Relaxed structures: Fe

Films of Fe with (001) faces were cut to different thicknesses. Each has the bulk's composition, and bare surfaces. The in-plane lattice was held at the bulk's, and all atoms relaxed.

The (001) surface of Fe (Im-3m), 18.5 Å film, spin-polarized, relaxed in PBE (VASP):
13
Lattice="2.8309 0 0 0 2.8309 0 0 0 30.0544" pbc="T T F"
Fe 1.415 1.415 6.512
Fe 0 0 7.901
Fe 1.415 1.415 9.361
Fe 0 0 10.785
Fe 1.415 1.415 12.199
Fe 0 0 13.615
Fe 1.415 1.415 15.027
Fe 0 0 16.44
Fe 1.415 1.415 17.855
Fe 0 0 19.269
Fe 1.415 1.415 20.694
Fe 0 0 22.154
Fe 1.415 1.415 23.543
